Relaxed structures: Ba4Y2ScInSe10

In Ba4Y2ScInSe10, every In atom was replaced by Al, Ga or Sb. Each began in the structure of Ba4Y2ScInSe10, and the atoms and the lattice relaxed within its symmetry.

Ba4Y2ScAlSe10 (Cm), relaxed in PBEsol (GPAW):
{"group": "Cm", "cell": {"a": 17.945, "b": 4.24, "c": 13.397, "beta": 91.82}, "sites": [["Al", "2a", 0.054, 0.5, 0.4295], ["Ba", "2a", 0.1104, 0, 0.1832], ["Ba", "2a", 0.1381, 0, 0.8066], ["Ba", "2a", 0.3652, 0.5, 0.3209], ["Ba", "2a", 0.3849, 0.5, 0.6843], ["Sc", "2a", 0.4705, 0, 0.9471], ["Se", "2a", 0.0068, 0.5, 0.7662], ["Se", "2a", 0.044, 0, 0.5276], ["Se", "2a", 0.1287, 0.5, 0.9967], ["Se", "2a", 0.1825, 0.5, 0.37], ["Se", "2a", 0.207, 0.5, 0.6533], ["Se", "2a", 0.2869, 0, 0.1585], ["Se", "2a", 0.3221, 0, 0.8792], ["Se", "2a", 0.3589, 0, 0.5034], ["Se", "2a", 0.4495, 0.5, 0.0516], ["Se", "2a", 0.4923, 0, 0.2729], ["Y", "2a", 0.2083, 0, 0.5159], ["Y", "2a", 0.2898, 0.5, 0.0192]]}

Ba4Y2ScGaSe10 (Cm), relaxed in PBEsol (GPAW):
{"group": "Cm", "cell": {"a": 18.013, "b": 4.238, "c": 13.354, "beta": 91.96}, "sites": [["Ba", "2a", 0.1109, 0, 0.1835], ["Ba", "2a", 0.1379, 0, 0.8053], ["Ba", "2a", 0.3652, 0.5, 0.3213], ["Ba", "2a", 0.384, 0.5, 0.6845], ["Ga", "2a", 0.0535, 0.5, 0.4311], ["Sc", "2a", 0.4708, 0, 0.9469], ["Se", "2a", 0.0066, 0.5, 0.7654], ["Se", "2a", 0.045, 0, 0.5333], ["Se", "2a", 0.1289, 0.5, 0.9963], ["Se", "2a", 0.1832, 0.5, 0.368], ["Se", "2a", 0.2071, 0.5, 0.6527], ["Se", "2a", 0.2871, 0, 0.1585], ["Se", "2a", 0.3226, 0, 0.8789], ["Se", "2a", 0.3581, 0, 0.5036], ["Se", "2a", 0.4494, 0.5, 0.0519], ["Se", "2a", 0.4919, 0, 0.2718], ["Y", "2a", 0.208, 0, 0.5145], ["Y", "2a", 0.2897, 0.5, 0.0188]]}

Ba4Y2ScSbSe10 (Cm), relaxed in PBEsol (GPAW):
{"group": "Cm", "cell": {"a": 17.812, "b": 4.335, "c": 13.49, "beta": 90.08}, "sites": [["Ba", "2a", 0.1076, 0, 0.8193], ["Ba", "2a", 0.1419, 0, 0.1958], ["Ba", "2a", 0.3582, 0.5, 0.6982], ["Ba", "2a", 0.3919, 0.5, 0.3125], ["Sb", "2a", 0.0291, 0.5, 0.5516], ["Sc", "2a", 0.4719, 0, 0.0495], ["Se", "2a", 0.0103, 0.5, 0.2297], ["Se", "2a", 0.0576, 0, 0.4311], ["Se", "2a", 0.1277, 0.5, 0.0057], ["Se", "2a", 0.1782, 0.5, 0.6251], ["Se", "2a", 0.2171, 0.5, 0.3484], ["Se", "2a", 0.2832, 0, 0.8507], ["Se", "2a", 0.3237, 0, 0.1232], ["Se", "2a", 0.3681, 0, 0.5048], ["Se", "2a", 0.4465, 0.5, 0.9514], ["Se", "2a", 0.487, 0, 0.7445], ["Y", "2a", 0.2118, 0, 0.4842], ["Y", "2a", 0.288, 0.5, 0.9882]]}
